Gd3Pt5Pd2As4 (C2/m)

The starting structure is that of Nd3Pt7Sb4 (C2/m), with Nd replaced by Gd, Sb replaced by As, and the Pt on one of its sites replaced by Pd.

VASP relaxed the atoms and the lattice in PBE+U, with PBE PAW potentials (As, Pd, Gd, Pt), a 520 eV cutoff, Gaussian smearing of 0.1 eV, U = 6 eV on Gd f and 4×3×4 k-points along the computed cell's own vectors. The spins are collinear and spin–orbit coupling is left out, so no moment has an orbital part. An atom's moment is the part within a sphere round it, so the atoms' moments needn't add up to the cell's. In a test, a search of spin orders like the one below ended with antiparallel spins for three in four known antiferromagnets, and with parallel ones for seven in eight ferromagnets.

Computing times, on virtual CPUs of a shared Intel Xeon server
Method | k-points | Work | Runs | Total CPU time
PBE+U (VASP) | 4×3×4 | 1 cell of 28 atoms, relaxed | 9 | 45 h
A total includes any relaxation, mostly from another method's geometry, and further runs for band edges, spin states, other properties or references, whose cells and meshes can differ.

The PBE+U formation energy is against the pure elements, each relaxed by the same method, and has no fitted corrections. In a test on known compounds, such values lay typically 0.05 eV per atom from measured enthalpies, and over 0.18 in one case of ten. It doesn't show whether the crystal is stable against other compounds.

Net spin moment of the 28-atom cell: PBE+U gives 0.00 μB
Formation energy: PBE+U gives −0.876 eV/atom
Volume: PBE+U gives 18.73 Å³ per atom

In PBE+U the state given has antiparallel spins that cancel, and no gap or one of under 0.1 eV. Its spins started with sizes of 7 μB on Gd. The cell was doubled to hold this order. The crystal was first relaxed from a start with parallel spins, and two other patterns of signs were then tried at that geometry. The lower lay 1 meV per atom of Gd below the first state, so it was relaxed in its turn and is the one given. The first had parallel spins, with a net moment of 42.53 μB for this cell. So small a difference leaves the true order open. The relaxation kept the symmetry of the atoms and their starting spins. Any distortions of under 0.02 Å were then averaged out.

The crystal is monoclinic (C2/m). Its 28-atom cell in JSON:
{"lattice_angstrom": [[-2.2459, 2.1013, -7.6779], [0.0, -8.4052, 0.0], [-8.2747, 2.1013, -0.5019]], "species": ["As", "As", "As", "As", "As", "As", "As", "As", "Pd", "Pd", "Pd", "Pd", "Gd", "Gd", "Gd", "Gd", "Gd", "Gd", "Pt", "Pt", "Pt", "Pt", "Pt", "Pt", "Pt", "Pt", "Pt", "Pt"], "fractional": [[0.601, 0.1932, 0.1717], [0.9328, 0.4104, 0.7088], [0.0672, 0.0896, 0.2912], [0.399, 0.3068, 0.8283], [0.601, 0.6932, 0.1717], [0.9328, 0.9104, 0.7088], [0.0672, 0.5896, 0.2912], [0.399, 0.8068, 0.8283], [0.3572, 0.0992, 0.0398], [0.6428, 0.4008, 0.9602], [0.3572, 0.5992, 0.0398], [0.6428, 0.9008, 0.9602], [0.0, 0.25, 0.0], [0.6888, 0.0852, 0.6521], [0.3112, 0.4148, 0.3479], [0.0, 0.75, 0.0], [0.6888, 0.5852, 0.6521], [0.3112, 0.9148, 0.3479], [0.1098, 0.1819, 0.6179], [0.5, 0.25, 0.5], [0.271, 0.0007, 0.7318], [0.729, 0.4993, 0.2682], [0.8902, 0.3181, 0.3821], [0.1098, 0.6819, 0.6179], [0.5, 0.75, 0.5], [0.271, 0.5007, 0.7318], [0.729, 0.9993, 0.2682], [0.8902, 0.8181, 0.3821]]}

Spin moments in μB, in the same order of atoms:
PBE+U: 0.00 0.00 0.00 0.00 0.00 0.00 0.00 0.00 0.00 0.00 0.00 0.00 6.90 −6.89 −6.89 −6.90 6.89 6.89 −0.01 0.01 0.00 0.00 −0.01 0.01 −0.01 0.00 0.00 0.01